Relaxed structures: Pt2NiAl3

The Al and Ni atoms of Pt2NiAl3 were arranged in different patterns on the sites that they share. All patterns used one cell of 12 atoms with 8 of these sites, and the atoms and the lattice relaxed.

Pt2NiAl3 (P-4m2), relaxed in LDA (Quantum ESPRESSO):
{"group": "P-4m2", "cell": {"a": 4.023, "c": 5.915}, "sites": [["Al", "1a", 0, 0, 0], ["Al", "1b", 0.5, 0.5, 0], ["Al", "1d", 0, 0, 0.5], ["Ni", "1c", 0.5, 0.5, 0.5], ["Pt", "2g", 0, 0.5, 0.7508]]}

Pt2NiAl3 (P-4m2), relaxed in LAK (VASP):
{"group": "P-4m2", "cell": {"a": 4.095, "c": 6.013}, "sites": [["Al", "1a", 0, 0, 0], ["Al", "1b", 0.5, 0.5, 0], ["Al", "1d", 0, 0, 0.5], ["Ni", "1c", 0.5, 0.5, 0.5], ["Pt", "2g", 0, 0.5, 0.7535]]}

Pt2NiAl3 (I-42d), relaxed in PBEsol (VASP):
{"group": "I-42d", "cell": {"a": 5.863, "c": 11.423}, "sites": [["Al", "4a", 0, 0, 0], ["Al", "8c", 0, 0, 0.2526], ["Ni", "4b", 0, 0, 0.5], ["Pt", "8d", 0.246, 0.25, 0.125]]}

Pt2NiAl3 (I-42d), relaxed in LAK (VASP):
{"group": "I-42d", "cell": {"a": 5.905, "c": 11.566}, "sites": [["Al", "4a", 0, 0, 0], ["Al", "8c", 0, 0, 0.251], ["Ni", "4b", 0, 0, 0.5], ["Pt", "8d", 0.2452, 0.25, 0.125]]}

Pt2NiAl3 (Fmmm), relaxed in PBEsol (VASP):
{"group": "Fmmm", "cell": {"a": 8.162, "b": 8.177, "c": 11.775}, "sites": [["Al", "8i", 0, 0, 0.1237], ["Al", "16j", 0.25, 0.25, 0.1252], ["Ni", "8i", 0, 0, 0.374], ["Pt", "8d", 0.25, 0, 0.25], ["Pt", "8h", 0, 0.2489, 0.5]]}

Pt2NiAl3 (Fmmm), relaxed in LAK (VASP):
{"group": "Fmmm", "cell": {"a": 8.25, "b": 8.269, "c": 11.839}, "sites": [["Al", "8i", 0, 0, 0.1238], ["Al", "16j", 0.25, 0.25, 0.1254], ["Ni", "8i", 0, 0, 0.3743], ["Pt", "8d", 0.25, 0, 0.25], ["Pt", "8h", 0, 0.2477, 0]]}

Pt2NiAl3 (Ibam), relaxed in PBEsol (VASP):
{"group": "Ibam", "cell": {"a": 5.762, "b": 11.434, "c": 5.95}, "sites": [["Al", "4a", 0, 0, 0.25], ["Al", "8g", 0, 0.2519, 0.25], ["Ni", "4b", 0, 0.5, 0.25], ["Pt", "8j", 0.2483, 0.124, 0]]}

Pt2NiAl3 (Ibam), relaxed in LDA (Quantum ESPRESSO):
{"group": "Ibam", "cell": {"a": 5.713, "b": 11.341, "c": 5.899}, "sites": [["Al", "4a", 0, 0, 0.25], ["Al", "8g", 0, 0.2519, 0.25], ["Ni", "4b", 0, 0.5, 0.25], ["Pt", "8j", 0.2489, 0.1238, 0]]}

Pt2NiAl3 (Ibam), relaxed in LAK (VASP):
{"group": "Ibam", "cell": {"a": 5.833, "b": 11.584, "c": 5.962}, "sites": [["Al", "4a", 0, 0, 0.25], ["Al", "8g", 0, 0.2513, 0.25], ["Ni", "4b", 0, 0.5, 0.25], ["Pt", "8j", 0.2461, 0.1255, 0]]}
